Relaxed structures: HfZr3Ga2

In HfZr3Ga2, every Hf atom was replaced by Ti, Nb or Ta. Each began in the structure of HfZr3Ga2, and the atoms and the lattice relaxed within its symmetry.

TiZr3Ga2 (Fmm2), relaxed in PBEsol:
{"group": "Fmm2", "cell": {"a": 5.332, "b": 9.036, "c": 9.368}, "sites": [["Ga", "8b", 0.25, 0.25, 0.0923], ["Ti", "4a", 0, 0, 0.0023], ["Zr", "4a", 0, 0, 0.6961], ["Zr", "8c", 0, 0.1529, 0.3445]]}

NbZr3Ga2 (Fmm2), relaxed in PBEsol:
{"group": "Fmm2", "cell": {"a": 5.319, "b": 9.158, "c": 9.282}, "sites": [["Ga", "8b", 0.25, 0.25, 0.0925], ["Nb", "4a", 0, 0, 0.0001], ["Zr", "4a", 0, 0, 0.6962], ["Zr", "8c", 0, 0.1546, 0.3453]]}

TaZr3Ga2 (Fmm2), relaxed in PBEsol:
{"group": "Fmm2", "cell": {"a": 5.287, "b": 9.148, "c": 9.313}, "sites": [["Ga", "8b", 0.25, 0.25, 0.0927], ["Ta", "4a", 0, 0, 0.001], ["Zr", "4a", 0, 0, 0.6941], ["Zr", "8c", 0, 0.1537, 0.3457]]}

TiZr3Ga2 (Fmm2), held on the lattice of HfZr3Ga2, relaxed in r2SCAN:
{"group": "Fmm2", "cell": {"a": 5.398, "b": 9.409, "c": 9.521}, "sites": [["Ga", "8b", 0.25, 0.25, 0.0933], ["Ti", "4a", 0, 0, 0.0013], ["Zr", "4a", 0, 0, 0.6934], ["Zr", "8c", 0, 0.1533, 0.3453]]}

TiZr3Ga2 (Fmm2), held on the lattice of HfZr3Ga2, relaxed in PBEsol:
{"group": "Fmm2", "cell": {"a": 5.361, "b": 9.297, "c": 9.416}, "sites": [["Ga", "8b", 0.25, 0.25, 0.0928], ["Ti", "4a", 0, 0, 0.0024], ["Zr", "4a", 0, 0, 0.6945], ["Zr", "8c", 0, 0.1529, 0.3447]]}
